Na5PS (P4/mmm)

This crystal was modelled from Li5PS (P4/mmm) by replacing Li by Na.

How was it computed?
The geometry is from r2SCAN (VASP, 520 eV cutoff) under symmetry constraints. Single-point runs followed with the hybrid HSE06 (Quantum ESPRESSO).

Computing times, on virtual CPUs of a shared Intel Xeon server
Method | k-points | One run
r2SCAN (VASP) | 6×6×4 | not given
rSCAN (GPAW) | 6×6×4 | 2.5 min on 2 CPUs
HSE06 (Quantum ESPRESSO) | 3×3×2 | not given
DD-r2SCANH (VASP) | 3×3×2 | not given
One run is the wall time to compute the 7-atom cell from scratch, at fixed geometry with those k-points, plus any analysis of its bands, orbitals and charges, which differs between methods. One run of DD-r2SCANH (VASP) leaves out the run for its permittivity.

The formation energy's elemental references include orthorhombic P and the S8 molecule. A mobility here is the drift mobility that phonons alone allow, with no impurities, defects or alloy disorder; a Hall mobility can be 0.6 to 2 times that. It is from the Boltzmann equation at the r2SCAN geometry, with bands fitted to a separate HSE06 run and spin–orbit coupling added. The phonons and couplings are PBEsol's, as the program for them takes no meta-GGA. The phonons are adjusted to match the speeds of sound and zone-centre vibrations of r2SCAN (VASP), and PBEsol's permittivity is lowered by a rule tuned to measured ones. In tests with r2SCAN the mobility was 0.7 to 1.2 times the highest measured one for the purest crystals (Si, Ge, GaAs and InP). Across 33 crystals this ratio was typically 1.3, as it was with PBEsol, and between 0.8 and 5 in four cases out of five. A change of under about 10% can be numerical.

Where are the atoms?
The crystal is tetragonal (P4/mmm). Its primitive cell in extended XYZ format, in Å:
7
Lattice="4.6755 0 0 0 4.6755 0 0 0 6.9352" pbc="T T T"
Na 0 0 0
Na 0 2.338 1.894
Na 0 2.338 5.042
Na 2.338 0 1.894
Na 2.338 0 5.042
P 2.338 2.338 0
S 0 0 3.468

What is known of its stability?
At 0 K, r2SCAN finds no imaginary vibration at the zone centre.

What does the calculation predict?
Band gap (eV): r2SCAN gives 1.22, HSE06 gives 1.36
Formation energy (eV/atom): r2SCAN gives −0.779
Volume per atom (Å³): r2SCAN gives 21.66
Electron mobility at 300 K (mean over directions), in cm²/(V s): r2SCAN gives 188

In r2SCAN the gap is indirect; the valence edge is mainly P p; the conduction edge is mainly Na s and P s. SOGGA typically makes a semiconductor's gap 1.2 eV too narrow. SOGGA in the program VASP disagrees on the band gap, giving 0.57 eV. Local-orbital PBEsol in the program SIESTA disagrees on the band gap, giving 0.58 eV.